Mg3Hf2O7 (Cmc21)

Mg3Hf2O7 was derived from Mg3Ti2O7 (Cmc21) by replacing Ti by Hf.

PBEsol: plane-wave DFT (VASP), gave the structure
PBE0: hybrid DFT (VASP), at the PBEsol geometry
MACE-MPA-0: machine-learned potential, relaxed for itself
r2SCAN: meta-GGA DFT (VASP), at the PBEsol geometry

Computing times, on virtual CPUs of a shared server
Method | k-points | One run
PBEsol (VASP) | 5×5×4 | 3.2 min on 4 CPUs
r2SCAN (VASP) | 5×5×4 | 3.6 min on 16 CPUs
PBE0 (VASP) | 3×3×3 | 21 min on 16 CPUs
MACE-MPA-0 | n/a | under 1 s on 1 CPU
One run is the wall time to compute the 24-atom cell from scratch, at fixed geometry with those k-points, plus any analysis of its bands, orbitals and charges, which differs between methods.

Band gap (eV): PBEsol gives 4.48, PBE0 gives 6.95, r2SCAN gives 5.32
Formation energy (eV/atom): PBEsol gives −3.157, MACE-MPA-0 gives −3.189
Volume per atom (Å³): PBEsol gives 11.15, MACE-MPA-0 gives 11.63
Harmonic-mean electron mass (m_e): PBEsol gives 0.409, r2SCAN gives 0.454

In PBEsol the gap is direct; the valence edge is mainly O p; the conduction edge is mainly O s and Mg s. Local-orbital PBEsol in the program CP2K has no result, as it failed a test of convergence.

At 0 K, MACE-MPA-0 finds it unstable, with imaginary vibration at the zone centre (down to 67i cm⁻¹).

The crystal is orthorhombic, Cmc21 (No. 36), with a = 18.480 Å, b = 5.325 Å, c = 5.440 Å. Its sites are O 8b (0.2079, 0.114, 0.182), 8b (0.3625, 0.063, 0.062), 8b (0.0788, 0.096, 0.913), 4a (0, 0.368, 0.343); Mg 4a (0, 0.729, 0.223), 8b (0.3001, 0.256, 0.313); Hf 8b (0.1066, 0.243, 0.256). Hf has 6 O at 2.03 to 2.13 Å.